Orthorhombic Ca2CoF6 from first principles

The starting structure is that of Sr2CuF6 (Cmce), with Cu replaced by Co, and Sr replaced by Ca.

VASP relaxed the atoms and the lattice in PBE+U, with PBE PAW potentials (F, Ca_pv, Co), a 520 eV cutoff, Gaussian smearing of 0.05 eV, U = 3.32 eV on Co d and 5×5×4 k-points along the computed cell's own vectors. r2SCAN was run once at that geometry, with no U, from the same starting spins. The spins are collinear and spin–orbit coupling is left out, so no moment has an orbital part. An atom's moment is the part within a sphere round it, so the atoms' moments needn't add up to the cell's. In a test, such moments on V to Ni lay typically 0.2 to 0.4 μB from measured ordered moments. In a test, a search of spin orders like the one below ended with antiparallel spins for three in four known antiferromagnets, and with parallel ones for seven in eight ferromagnets.

Computing times, on virtual CPUs of a shared server
Method | k-points | Work | Runs | Total CPU time
PBE+U (VASP) | 5×5×4 | 1 cell of 18 atoms, relaxed | 3 | 4 h
r2SCAN (VASP) | 5×5×4 | 1 cell of 18 atoms, fixed geometry | 1 | 2.2 h
A total includes any relaxation, mostly from another method's geometry, and further runs for band edges, spin states, other properties or references, whose cells and meshes can differ.

A machine-learned potential finds that the relaxed structure, once disturbed, distorts and gains about 10 meV per atom or more. The PBE+U formation energy is against the pure elements, each relaxed by the same method but with no U on Co. It includes the fitted corrections of Wang et al. (2021) that the Materials Project uses: −0.462 eV for each F and −1.638 eV for each Co. In a test on known compounds, such values lay typically 0.05 eV per atom from measured enthalpies, and over 0.18 in one case of ten. It doesn't show whether the crystal is stable against other compounds.

The crystal is orthorhombic, Cmce (No. 64), with a = 16.156 Å, b = 5.452 Å, c = 5.445 Å. These and the sites are of the conventional cell, and the computed one has 18 atoms.

Element | Site | Position | Spin moment in PBE+U (μB) | Spin moment in r2SCAN (μB)
F | 16g | 0.0824, 0.3071, 0.1940 | 0.04 | 0.05
F | 8e | 1/4, 0.2392, 1/4 | 0.00 | 0.00
Ca | 8d | 0.1647, 0, 0 | 0.00 | 0.00
Co | 4b | 0, 0, 1/2 | 2.80 | 2.75

Property | Method and value
Net spin moment of the 18-atom cell | PBE+U gives 6.00 μB, r2SCAN gives 6.00 μB
Formation energy | PBE+U gives −3.592 eV/atom
Volume | PBE+U gives 13.32 Å³ per atom

In PBE+U the state given has parallel spins, and a gap at the computed k-points. Its spins started with sizes of 4 μB on Co. The crystal was first relaxed from a start with parallel spins, and one other pattern of signs was then tried at that geometry. The first state is the one given. The other had antiparallel spins that cancel, and lay 123 meV per atom of Co above it. An order that wasn't tried may lie lower. The relaxation kept the symmetry of the atoms and their starting spins. Any distortions of under 0.02 Å were then averaged out.